Relaxed structures: ZnN2O6

A uniaxial stress strained ZnN2O6 along [111]. Positive strain is tensile. Indices refer to the conventional cell of the ordered crystal (Pa-3). The atoms and the rest of the lattice relaxed, so that the only stress is the imposed one.

ZnN2O6 (Pa-3), -1.5% uniaxial strain along [111], relaxed in PBEsol (Quantum ESPRESSO):
{"group": "R-3", "cell": {"a": 10.631, "c": 12.768}, "sites": [["N", "6c", 0, 0, 0.1764], ["N", "18f", 0.0487, 0.5981, 0.2731], ["O", "18f", 0.006, 0.8851, 0.1766], ["O", "18f", 0.0155, 0.6394, 0.191], ["O", "18f", 0.0368, 0.4446, 0.6504], ["O", "18f", 0.0682, 0.9015, 0.6122], ["Zn", "3b", 0, 0, 0.5], ["Zn", "9d", 0, 0.5, 0.5]]}

ZnN2O6 (Pa-3), +1.5% uniaxial strain along [111], relaxed in PBEsol (Quantum ESPRESSO):
{"group": "R-3", "cell": {"a": 10.539, "c": 13.157}, "sites": [["N", "6c", 0, 0, 0.1766], ["N", "18f", 0.0492, 0.4514, 0.2757], ["O", "18f", 0.0068, 0.1223, 0.1768], ["O", "18f", 0.0138, 0.3767, 0.1956], ["O", "18f", 0.0321, 0.5946, 0.6476], ["O", "18f", 0.0736, 0.1675, 0.6118], ["Zn", "3b", 0, 0, 0.5], ["Zn", "9d", 0, 0.5, 0.5]]}

ZnN2O6 (Pa-3), +3% uniaxial strain along [111], relaxed in PBEsol (Quantum ESPRESSO):
{"group": "R-3", "cell": {"a": 10.496, "c": 13.351}, "sites": [["N", "6c", 0, 0, 0.1766], ["N", "18f", 0.0494, 0.4517, 0.2767], ["O", "18f", 0.0071, 0.1229, 0.1768], ["O", "18f", 0.0129, 0.3767, 0.1976], ["O", "18f", 0.03, 0.5952, 0.6466], ["O", "18f", 0.0755, 0.1677, 0.6116], ["Zn", "3b", 0, 0, 0.5], ["Zn", "9d", 0, 0.5, 0.5]]}

ZnN2O6 (Pa-3), +3% uniaxial strain along [111], other dimensions held, relaxed in PBEsol (Quantum ESPRESSO):
{"group": "R-3", "cell": {"a": 10.584, "c": 13.351}, "sites": [["N", "6c", 0, 0, 0.1758], ["N", "18f", 0.0497, 0.4508, 0.2763], ["O", "18f", 0.0054, 0.1212, 0.176], ["O", "18f", 0.0126, 0.3755, 0.1977], ["O", "18f", 0.0292, 0.5942, 0.6469], ["O", "18f", 0.0726, 0.1675, 0.6109], ["Zn", "3b", 0, 0, 0.5], ["Zn", "9d", 0, 0.5, 0.5]]}
